Relaxed structures: In6Se7

In In6Se7, every Se atom was replaced by S or Te. Each began in the structure of In6Se7, and the atoms and the lattice relaxed within its symmetry.

In6S7 (P21/m), held on the lattice of In6Se7, relaxed in PBEsol (VASP):
{"group": "P2_1/m", "cell": {"a": 9.405, "b": 4.069, "c": 17.504, "beta": 100.59}, "sites": [["In", "2e", 0.0152, 0.75, 0.6019], ["In", "2e", 0.0897, 0.75, 0.131], ["In", "2e", 0.1801, 0.25, 0.8172], ["In", "2e", 0.3283, 0.75, 0.4717], ["In", "2e", 0.3583, 0.25, 0.0474], ["In", "2e", 0.4802, 0.75, 0.2804], ["S", "2e", 0.1248, 0.75, 0.3546], ["S", "2e", 0.1634, 0.25, 0.5326], ["S", "2e", 0.1815, 0.75, 0.0038], ["S", "2e", 0.2185, 0.75, 0.7307], ["S", "2e", 0.2582, 0.25, 0.1786], ["S", "2e", 0.4371, 0.25, 0.9104], ["S", "2e", 0.464, 0.25, 0.4133]]}
